Relaxed structures: BaScO3

In BaScO3, every Sc atom was replaced by Nb or Ta. Each began in the structure of BaScO3, and the atoms and the lattice relaxed within its symmetry.

BaScO3 (Pm-3m), relaxed in LDA+SOC (VASP):
{"group": "Pm-3m", "cell": {"a": 4.108}, "sites": [["Ba", "1a", 0, 0, 0], ["O", "3c", 0, 0.5, 0.5], ["Sc", "1b", 0.5, 0.5, 0.5]]}

BaScO3 (Pm-3m), relaxed in mBEEF (VASP):
{"group": "Pm-3m", "cell": {"a": 4.209}, "sites": [["Ba", "1a", 0, 0, 0], ["O", "3c", 0, 0.5, 0.5], ["Sc", "1b", 0.5, 0.5, 0.5]]}

BaScO3 (Pm-3m), relaxed in SCAN (GPAW):
{"group": "Pm-3m", "cell": {"a": 4.176}, "sites": [["Ba", "1a", 0, 0, 0], ["O", "3c", 0, 0.5, 0.5], ["Sc", "1b", 0.5, 0.5, 0.5]]}

BaScO3 (Pm-3m), relaxed in HSE03+SOC (our DFT code):
{"group": "Pm-3m", "cell": {"a": 4.174}, "sites": [["Ba", "1a", 0, 0, 0], ["O", "3c", 0, 0.5, 0.5], ["Sc", "1b", 0.5, 0.5, 0.5]]}

BaScO3 (Pm-3m), relaxed in vdW-DF-cx (SIESTA):
{"group": "Pm-3m", "cell": {"a": 4.163}, "sites": [["Ba", "1a", 0, 0, 0], ["O", "3c", 0, 0.5, 0.5], ["Sc", "1b", 0.5, 0.5, 0.5]]}

BaNbO3 (Pm-3m), relaxed in LDA+SOC (VASP):
{"group": "Pm-3m", "cell": {"a": 4.044}, "sites": [["Ba", "1a", 0, 0, 0], ["Nb", "1b", 0.5, 0.5, 0.5], ["O", "3c", 0, 0.5, 0.5]]}

BaNbO3 (Pm-3m), relaxed in mBEEF (VASP):
{"group": "Pm-3m", "cell": {"a": 4.098}, "sites": [["Ba", "1a", 0, 0, 0], ["Nb", "1b", 0.5, 0.5, 0.5], ["O", "3c", 0, 0.5, 0.5]]}

BaNbO3 (Pm-3m), relaxed in SCAN (GPAW):
{"group": "Pm-3m", "cell": {"a": 4.096}, "sites": [["Ba", "1a", 0, 0, 0], ["Nb", "1b", 0.5, 0.5, 0.5], ["O", "3c", 0, 0.5, 0.5]]}

BaNbO3 (Pm-3m), relaxed in HSE03+SOC (our DFT code):
{"group": "Pm-3m", "cell": {"a": 4.082}, "sites": [["Ba", "1a", 0, 0, 0], ["Nb", "1b", 0.5, 0.5, 0.5], ["O", "3c", 0, 0.5, 0.5]]}

BaTaO3 (Pm-3m), relaxed in LDA+SOC (VASP):
{"group": "Pm-3m", "cell": {"a": 4.048}, "sites": [["Ba", "1a", 0, 0, 0], ["O", "3c", 0, 0.5, 0.5], ["Ta", "1b", 0.5, 0.5, 0.5]]}

BaTaO3 (Pm-3m), relaxed in mBEEF (VASP):
{"group": "Pm-3m", "cell": {"a": 4.089}, "sites": [["Ba", "1a", 0, 0, 0], ["O", "3c", 0, 0.5, 0.5], ["Ta", "1b", 0.5, 0.5, 0.5]]}

BaTaO3 (Pm-3m), relaxed in SCAN (GPAW):
{"group": "Pm-3m", "cell": {"a": 4.09}, "sites": [["Ba", "1a", 0, 0, 0], ["O", "3c", 0, 0.5, 0.5], ["Ta", "1b", 0.5, 0.5, 0.5]]}

BaTaO3 (Pm-3m), relaxed in HSE03+SOC (our DFT code):
{"group": "Pm-3m", "cell": {"a": 4.082}, "sites": [["Ba", "1a", 0, 0, 0], ["O", "3c", 0, 0.5, 0.5], ["Ta", "1b", 0.5, 0.5, 0.5]]}

BaTaO3 (Pm-3m), relaxed in vdW-DF-cx (SIESTA):
{"group": "Pm-3m", "cell": {"a": 4.087}, "sites": [["Ba", "1a", 0, 0, 0], ["O", "3c", 0, 0.5, 0.5], ["Ta", "1b", 0.5, 0.5, 0.5]]}

BaTaO3 (Pm-3m), held on the lattice of BaScO3, relaxed in r2SCAN (our DFT code):
{"group": "Pm-3m", "cell": {"a": 4.176}, "sites": [["Ba", "1a", 0, 0, 0], ["O", "3c", 0, 0.5, 0.5], ["Ta", "1b", 0.5, 0.5, 0.5]]}

BaTaO3 (Pm-3m), held on the lattice of BaScO3, relaxed in PBEsol (our DFT code):
{"group": "Pm-3m", "cell": {"a": 4.144}, "sites": [["Ba", "1a", 0, 0, 0], ["O", "3c", 0, 0.5, 0.5], ["Ta", "1b", 0.5, 0.5, 0.5]]}

BaTaO3 (Pm-3m), held on the lattice of BaScO3, relaxed in LDA+SOC (VASP):
{"group": "Pm-3m", "cell": {"a": 4.108}, "sites": [["Ba", "1a", 0, 0, 0], ["O", "3c", 0, 0.5, 0.5], ["Ta", "1b", 0.5, 0.5, 0.5]]}

BaTaO3 (Pm-3m), held on the lattice of BaScO3, relaxed in mBEEF (VASP):
{"group": "Pm-3m", "cell": {"a": 4.209}, "sites": [["Ba", "1a", 0, 0, 0], ["O", "3c", 0, 0.5, 0.5], ["Ta", "1b", 0.5, 0.5, 0.5]]}

BaTaO3 (Pm-3m), held on the lattice of BaScO3, relaxed in SCAN (GPAW):
{"group": "Pm-3m", "cell": {"a": 4.176}, "sites": [["Ba", "1a", 0, 0, 0], ["O", "3c", 0, 0.5, 0.5], ["Ta", "1b", 0.5, 0.5, 0.5]]}

BaTaO3 (Pm-3m), held on the lattice of BaScO3, relaxed in HSE06 (our DFT code):
{"group": "Pm-3m", "cell": {"a": 4.174}, "sites": [["Ba", "1a", 0, 0, 0], ["O", "3c", 0, 0.5, 0.5], ["Ta", "1b", 0.5, 0.5, 0.5]]}

BaTaO3 (Pm-3m), held on the lattice of BaScO3, relaxed in HSE03+SOC (our DFT code):
{"group": "Pm-3m", "cell": {"a": 4.174}, "sites": [["Ba", "1a", 0, 0, 0], ["O", "3c", 0, 0.5, 0.5], ["Ta", "1b", 0.5, 0.5, 0.5]]}

BaTaO3 (Pm-3m), held on the lattice of BaScO3, relaxed in vdW-DF-cx (SIESTA):
{"group": "Pm-3m", "cell": {"a": 4.163}, "sites": [["Ba", "1a", 0, 0, 0], ["O", "3c", 0, 0.5, 0.5], ["Ta", "1b", 0.5, 0.5, 0.5]]}
